Relaxed structures: Fe

In pure Fe, one Fe atom in 32 was replaced by Be, Sc or Ta. All runs used one cell of 32 atoms, in which the atoms and the lattice relaxed.

Be substituting for Fe in Fe (Im-3m), 1 in 32, spin-polarized, relaxed in r2SCAN (VASP):
{"group": "Fm-3m", "cell": {"a": 11.406}, "sites": [["Be", "4a", 0, 0, 0], ["Fe", "4b", 0, 0, 0.5], ["Fe", "8c", 0.25, 0.25, 0.25], ["Fe", "24d", 0, 0.25, 0.25], ["Fe", "24e", 0, 0, 0.2497], ["Fe", "32f", 0.1232, 0.1232, 0.1232], ["Fe", "32f", 0.1251, 0.1251, 0.3749]]}

Be substituting for Fe in Fe (Im-3m), 1 in 32, spin-polarized, relaxed in PBEsol (Quantum ESPRESSO):
{"group": "Fm-3m", "cell": {"a": 11.129}, "sites": [["Be", "4a", 0, 0, 0], ["Fe", "4b", 0, 0, 0.5], ["Fe", "8c", 0.25, 0.25, 0.25], ["Fe", "24d", 0, 0.25, 0.25], ["Fe", "24e", 0, 0, 0.2475], ["Fe", "32f", 0.1243, 0.1243, 0.1243], ["Fe", "32f", 0.1249, 0.1249, 0.3751]]}

Sc substituting for Fe in Fe (Im-3m), 1 in 32, spin-polarized, relaxed in r2SCAN (VASP):
{"group": "Fm-3m", "cell": {"a": 11.529}, "sites": [["Fe", "4b", 0, 0, 0.5], ["Fe", "8c", 0.25, 0.25, 0.25], ["Fe", "24d", 0, 0.25, 0.25], ["Fe", "24e", 0, 0, 0.251], ["Fe", "32f", 0.1244, 0.1244, 0.3756], ["Fe", "32f", 0.1295, 0.1295, 0.1295], ["Sc", "4a", 0, 0, 0]]}

Sc substituting for Fe in Fe (Im-3m), 1 in 32, spin-polarized, relaxed in PBEsol (Quantum ESPRESSO):
{"group": "Fm-3m", "cell": {"a": 11.232}, "sites": [["Fe", "4b", 0, 0, 0.5], ["Fe", "8c", 0.25, 0.25, 0.25], ["Fe", "24d", 0, 0.25, 0.25], ["Fe", "24e", 0, 0, 0.251], ["Fe", "32f", 0.1245, 0.1245, 0.3755], ["Fe", "32f", 0.1289, 0.1289, 0.1289], ["Sc", "4a", 0, 0, 0]]}

Ta substituting for Fe in Fe (Im-3m), 1 in 32, spin-polarized, relaxed in r2SCAN (VASP):
{"group": "Fm-3m", "cell": {"a": 11.489}, "sites": [["Fe", "4b", 0, 0, 0.5], ["Fe", "8c", 0.25, 0.25, 0.25], ["Fe", "24d", 0, 0.25, 0.25], ["Fe", "24e", 0, 0, 0.2513], ["Fe", "32f", 0.1243, 0.1243, 0.3757], ["Fe", "32f", 0.1281, 0.1281, 0.1281], ["Ta", "4a", 0, 0, 0]]}

Ta substituting for Fe in Fe (Im-3m), 1 in 32, spin-polarized, relaxed in PBEsol (Quantum ESPRESSO):
{"group": "Fm-3m", "cell": {"a": 11.237}, "sites": [["Fe", "4b", 0, 0, 0.5], ["Fe", "8c", 0.25, 0.25, 0.25], ["Fe", "24d", 0, 0.25, 0.25], ["Fe", "24e", 0, 0, 0.2513], ["Fe", "32f", 0.1245, 0.1245, 0.3755], ["Fe", "32f", 0.1279, 0.1279, 0.1279], ["Ta", "4a", 0, 0, 0]]}
